Relaxed structures: BaCo2GaAs

In BaCo2GaAs, the spins of the Co atoms were started parallel, alternating in sign from one plane of Co to the next, or absent. Indices refer to the conventional cell of the ordered crystal (Cmme). On the tetragonal axes of the simpler crystal in which As and Ga aren't told apart, (110) is of the type {112}. The atoms, the lattice and the sizes of the moments relaxed in each state.

BaCo2GaAs (Cmme), spins ferromagnetic, relaxed in PBEsol (GPAW):
{"group": "Cmme", "cell": {"a": 5.664, "b": 12.023, "c": 11.221}, "sites": [["As", "8m", 0, 0.0966, 0.3746], ["Ba", "4g", 0, 0.25, 0.1276], ["Ba", "4g", 0, 0.25, 0.6212], ["Co", "4a", 0.25, 0, 0], ["Co", "4b", 0.25, 0, 0.5], ["Co", "8l", 0.25, 0, 0.2551], ["Ga", "8m", 0, 0.1008, 0.8754]]}

BaCo2GaAs (Cmme), no spin, relaxed in PBEsol (GPAW):
{"group": "Cmme", "cell": {"a": 5.653, "b": 12.047, "c": 11.217}, "sites": [["As", "8m", 0, 0.0967, 0.3745], ["Ba", "4g", 0, 0.25, 0.1276], ["Ba", "4g", 0, 0.25, 0.6212], ["Co", "4a", 0.25, 0, 0], ["Co", "4b", 0.25, 0, 0.5], ["Co", "8l", 0.25, 0, 0.255], ["Ga", "8m", 0, 0.1008, 0.8754]]}
